Relaxed structures: SiC

Biaxial strain was applied to SiC in the (0001) plane. Positive strain is tensile. The atoms and the rest of the lattice relaxed, so that the only stress is the imposed one.

SiC (P3m1), -2.4% biaxial strain in the (0001) plane, relaxed in PBE (VASP):
{"group": "P3m1", "cell": {"a": 3.02, "c": 48.328}, "sites": [["C", "1a", 0, 0, 0.1973], ["C", "1a", 0, 0, 0.3552], ["C", "1a", 0, 0, 0.5656], ["C", "1a", 0, 0, 0.6709], ["C", "1a", 0, 0, 0.7762], ["C", "1a", 0, 0, 0.9868], ["C", "1b", "1/3", "2/3", 0.0393], ["C", "1b", "1/3", "2/3", 0.1446], ["C", "1b", "1/3", "2/3", 0.2499], ["C", "1b", "1/3", "2/3", 0.4605], ["C", "1b", "1/3", "2/3", 0.6183], ["C", "1b", "1/3", "2/3", 0.8287], ["C", "1b", "1/3", "2/3", 0.934], ["C", "1c", "2/3", "1/3", 0.092], ["C", "1c", "2/3", "1/3", 0.3024], ["C", "1c", "2/3", "1/3", 0.4077], ["C", "1c", "2/3", "1/3", 0.513], ["C", "1c", "2/3", "1/3", 0.7236], ["C", "1c", "2/3", "1/3", 0.8815], ["Si", "1a", 0, 0, 0.1581], ["Si", "1a", 0, 0, 0.3159], ["Si", "1a", 0, 0, 0.5264], ["Si", "1a", 0, 0, 0.6317], ["Si", "1a", 0, 0, 0.737], ["Si", "1a", 0, 0, 0.9475], ["Si", "1b", "1/3", "2/3", 0.0001], ["Si", "1b", "1/3", "2/3", 0.1054], ["Si", "1b", "1/3", "2/3", 0.2107], ["Si", "1b", "1/3", "2/3", 0.4212], ["Si", "1b", "1/3", "2/3", 0.5791], ["Si", "1b", "1/3", "2/3", 0.7896], ["Si", "1b", "1/3", "2/3", 0.8949], ["Si", "1c", "2/3", "1/3", 0.0528], ["Si", "1c", "2/3", "1/3", 0.2633], ["Si", "1c", "2/3", "1/3", 0.3686], ["Si", "1c", "2/3", "1/3", 0.4739], ["Si", "1c", "2/3", "1/3", 0.6844], ["Si", "1c", "2/3", "1/3", 0.8422]]}

SiC (P3m1), -1.2% biaxial strain in the (0001) plane, relaxed in PBE (VASP):
{"group": "P3m1", "cell": {"a": 3.057, "c": 48.209}, "sites": [["C", "1a", 0, 0, 0.1974], ["C", "1a", 0, 0, 0.3553], ["C", "1a", 0, 0, 0.5657], ["C", "1a", 0, 0, 0.6709], ["C", "1a", 0, 0, 0.7762], ["C", "1a", 0, 0, 0.9868], ["C", "1b", "1/3", "2/3", 0.0394], ["C", "1b", "1/3", "2/3", 0.1447], ["C", "1b", "1/3", "2/3", 0.25], ["C", "1b", "1/3", "2/3", 0.4606], ["C", "1b", "1/3", "2/3", 0.6184], ["C", "1b", "1/3", "2/3", 0.8288], ["C", "1b", "1/3", "2/3", 0.9341], ["C", "1c", "2/3", "1/3", 0.0921], ["C", "1c", "2/3", "1/3", 0.3025], ["C", "1c", "2/3", "1/3", 0.4078], ["C", "1c", "2/3", "1/3", 0.5131], ["C", "1c", "2/3", "1/3", 0.7237], ["C", "1c", "2/3", "1/3", 0.8816], ["Si", "1a", 0, 0, 0.158], ["Si", "1a", 0, 0, 0.3158], ["Si", "1a", 0, 0, 0.5263], ["Si", "1a", 0, 0, 0.6316], ["Si", "1a", 0, 0, 0.7369], ["Si", "1a", 0, 0, 0.9474], ["Si", "1b", "1/3", "2/3", 0.0001], ["Si", "1b", "1/3", "2/3", 0.1053], ["Si", "1b", "1/3", "2/3", 0.2106], ["Si", "1b", "1/3", "2/3", 0.4211], ["Si", "1b", "1/3", "2/3", 0.579], ["Si", "1b", "1/3", "2/3", 0.7895], ["Si", "1b", "1/3", "2/3", 0.8948], ["Si", "1c", "2/3", "1/3", 0.0527], ["Si", "1c", "2/3", "1/3", 0.2632], ["Si", "1c", "2/3", "1/3", 0.3685], ["Si", "1c", "2/3", "1/3", 0.4738], ["Si", "1c", "2/3", "1/3", 0.6843], ["Si", "1c", "2/3", "1/3", 0.8421]]}

SiC (P3m1), +1.2% biaxial strain in the (0001) plane, relaxed in PBE (VASP):
{"group": "P3m1", "cell": {"a": 3.132, "c": 47.99}, "sites": [["C", "1a", 0, 0, 0.1976], ["C", "1a", 0, 0, 0.3554], ["C", "1a", 0, 0, 0.5658], ["C", "1a", 0, 0, 0.6711], ["C", "1a", 0, 0, 0.7764], ["C", "1a", 0, 0, 0.987], ["C", "1b", "1/3", "2/3", 0.0395], ["C", "1b", "1/3", "2/3", 0.1448], ["C", "1b", "1/3", "2/3", 0.2501], ["C", "1b", "1/3", "2/3", 0.4607], ["C", "1b", "1/3", "2/3", 0.6186], ["C", "1b", "1/3", "2/3", 0.8289], ["C", "1b", "1/3", "2/3", 0.9342], ["C", "1c", "2/3", "1/3", 0.0923], ["C", "1c", "2/3", "1/3", 0.3027], ["C", "1c", "2/3", "1/3", 0.4079], ["C", "1c", "2/3", "1/3", 0.5132], ["C", "1c", "2/3", "1/3", 0.7239], ["C", "1c", "2/3", "1/3", 0.8817], ["Si", "1a", 0, 0, 0.1578], ["Si", "1a", 0, 0, 0.3157], ["Si", "1a", 0, 0, 0.5262], ["Si", "1a", 0, 0, 0.6315], ["Si", "1a", 0, 0, 0.7368], ["Si", "1a", 0, 0, 0.9473], ["Si", "1b", "1/3", "2/3", 0.1052], ["Si", "1b", "1/3", "2/3", 0.2105], ["Si", "1b", "1/3", "2/3", 0.421], ["Si", "1b", "1/3", "2/3", 0.5788], ["Si", "1b", "1/3", "2/3", 0.7893], ["Si", "1b", "1/3", "2/3", 0.8946], ["Si", "1b", "1/3", "2/3", 0.9999], ["Si", "1c", "2/3", "1/3", 0.0526], ["Si", "1c", "2/3", "1/3", 0.263], ["Si", "1c", "2/3", "1/3", 0.3683], ["Si", "1c", "2/3", "1/3", 0.4736], ["Si", "1c", "2/3", "1/3", 0.6841], ["Si", "1c", "2/3", "1/3", 0.842]]}

SiC (P3m1), +2.4% biaxial strain in the (0001) plane, relaxed in PBE (VASP):
{"group": "P3m1", "cell": {"a": 3.169, "c": 47.89}, "sites": [["C", "1a", 0, 0, 0.1976], ["C", "1a", 0, 0, 0.3555], ["C", "1a", 0, 0, 0.5658], ["C", "1a", 0, 0, 0.6711], ["C", "1a", 0, 0, 0.7764], ["C", "1a", 0, 0, 0.9871], ["C", "1b", "1/3", "2/3", 0.0396], ["C", "1b", "1/3", "2/3", 0.1448], ["C", "1b", "1/3", "2/3", 0.2502], ["C", "1b", "1/3", "2/3", 0.4608], ["C", "1b", "1/3", "2/3", 0.6186], ["C", "1b", "1/3", "2/3", 0.829], ["C", "1b", "1/3", "2/3", 0.9343], ["C", "1c", "2/3", "1/3", 0.0924], ["C", "1c", "2/3", "1/3", 0.3027], ["C", "1c", "2/3", "1/3", 0.408], ["C", "1c", "2/3", "1/3", 0.5133], ["C", "1c", "2/3", "1/3", 0.7239], ["C", "1c", "2/3", "1/3", 0.8818], ["Si", "1a", 0, 0, 0.1578], ["Si", "1a", 0, 0, 0.3156], ["Si", "1a", 0, 0, 0.5261], ["Si", "1a", 0, 0, 0.6314], ["Si", "1a", 0, 0, 0.7367], ["Si", "1a", 0, 0, 0.9472], ["Si", "1b", "1/3", "2/3", 0.1051], ["Si", "1b", "1/3", "2/3", 0.2104], ["Si", "1b", "1/3", "2/3", 0.4209], ["Si", "1b", "1/3", "2/3", 0.5788], ["Si", "1b", "1/3", "2/3", 0.7893], ["Si", "1b", "1/3", "2/3", 0.8946], ["Si", "1b", "1/3", "2/3", 0.9998], ["Si", "1c", "2/3", "1/3", 0.0525], ["Si", "1c", "2/3", "1/3", 0.263], ["Si", "1c", "2/3", "1/3", 0.3683], ["Si", "1c", "2/3", "1/3", 0.4736], ["Si", "1c", "2/3", "1/3", 0.6841], ["Si", "1c", "2/3", "1/3", 0.8419]]}

SiC (P3m1), +2.4% biaxial strain in the (0001) plane, other dimensions held, relaxed in PBE (VASP):
{"group": "P3m1", "cell": {"a": 3.169, "c": 48.096}, "sites": [["C", "1a", 0, 0, 0.1976], ["C", "1a", 0, 0, 0.3555], ["C", "1a", 0, 0, 0.5658], ["C", "1a", 0, 0, 0.6711], ["C", "1a", 0, 0, 0.7764], ["C", "1a", 0, 0, 0.987], ["C", "1b", "1/3", "2/3", 0.0395], ["C", "1b", "1/3", "2/3", 0.1448], ["C", "1b", "1/3", "2/3", 0.2501], ["C", "1b", "1/3", "2/3", 0.4608], ["C", "1b", "1/3", "2/3", 0.6186], ["C", "1b", "1/3", "2/3", 0.829], ["C", "1b", "1/3", "2/3", 0.9342], ["C", "1c", "2/3", "1/3", 0.0923], ["C", "1c", "2/3", "1/3", 0.3027], ["C", "1c", "2/3", "1/3", 0.408], ["C", "1c", "2/3", "1/3", 0.5133], ["C", "1c", "2/3", "1/3", 0.7239], ["C", "1c", "2/3", "1/3", 0.8818], ["Si", "1a", 0, 0, 0.1578], ["Si", "1a", 0, 0, 0.3157], ["Si", "1a", 0, 0, 0.5261], ["Si", "1a", 0, 0, 0.6314], ["Si", "1a", 0, 0, 0.7367], ["Si", "1a", 0, 0, 0.9472], ["Si", "1b", "1/3", "2/3", 0.1052], ["Si", "1b", "1/3", "2/3", 0.2105], ["Si", "1b", "1/3", "2/3", 0.421], ["Si", "1b", "1/3", "2/3", 0.5788], ["Si", "1b", "1/3", "2/3", 0.7893], ["Si", "1b", "1/3", "2/3", 0.8946], ["Si", "1b", "1/3", "2/3", 0.9999], ["Si", "1c", "2/3", "1/3", 0.0525], ["Si", "1c", "2/3", "1/3", 0.263], ["Si", "1c", "2/3", "1/3", 0.3683], ["Si", "1c", "2/3", "1/3", 0.4736], ["Si", "1c", "2/3", "1/3", 0.6841], ["Si", "1c", "2/3", "1/3", 0.842]]}
